Relaxed structures: Fe3Co5B4

A uniaxial stress strained Fe3Co5B4 along [010]. Positive strain is tensile. Indices refer to the conventional cell of the ordered crystal (Amm2). On the tetragonal axes of the simpler crystal in which Fe and Co aren't told apart, [010] is of the type <001>. The atoms and the rest of the lattice relaxed, so that the only stress is the imposed one.

Fe3Co5B4 (Amm2), +1% uniaxial strain along [010], spin-polarized, relaxed in PBE (VASP):
{"group": "Amm2", "cell": {"a": 7.117, "b": 4.255, "c": 7.008}, "sites": [["B", "8f", 0.2475, 0.2375, 0.9993], ["Co", "2a", 0, 0, 0.919], ["Co", "4c", 0.1678, 0, 0.2554], ["Co", "4c", 0.3327, 0, 0.7454], ["Fe", "2a", 0, 0, 0.5844], ["Fe", "2b", 0.5, 0, 0.0818], ["Fe", "2b", 0.5, 0, 0.4161]]}

Fe3Co5B4 (Amm2), +2% uniaxial strain along [010], spin-polarized, relaxed in PBE (VASP):
{"group": "Amm2", "cell": {"a": 7.088, "b": 4.297, "c": 6.996}, "sites": [["B", "8f", 0.2472, 0.2356, 0.9993], ["Co", "2a", 0, 0, 0.9191], ["Co", "4c", 0.1687, 0, 0.256], ["Co", "4c", 0.3316, 0, 0.745], ["Fe", "2a", 0, 0, 0.5833], ["Fe", "2b", 0.5, 0, 0.0815], ["Fe", "2b", 0.5, 0, 0.4168]]}

Fe3Co5B4 (Amm2), +3% uniaxial strain along [010], spin-polarized, relaxed in PBE (VASP):
{"group": "Amm2", "cell": {"a": 7.064, "b": 4.339, "c": 6.983}, "sites": [["B", "8f", 0.2471, 0.2342, 0.9994], ["Co", "2a", 0, 0, 0.9194], ["Co", "4c", 0.1694, 0, 0.2564], ["Co", "4c", 0.3306, 0, 0.7446], ["Fe", "2a", 0, 0, 0.5823], ["Fe", "2b", 0.5, 0, 0.0812], ["Fe", "2b", 0.5, 0, 0.4176]]}

Fe3Co5B4 (Amm2), +3% uniaxial strain along [010], other dimensions held, spin-polarized, relaxed in PBE (VASP):
{"group": "Amm2", "cell": {"a": 7.153, "b": 4.339, "c": 7.021}, "sites": [["B", "8f", 0.2474, 0.2331, 0.9992], ["Co", "2a", 0, 0, 0.9202], ["Co", "4c", 0.1693, 0, 0.2568], ["Co", "4c", 0.331, 0, 0.7443], ["Fe", "2a", 0, 0, 0.5829], ["Fe", "2b", 0.5, 0, 0.0808], ["Fe", "2b", 0.5, 0, 0.4173]]}
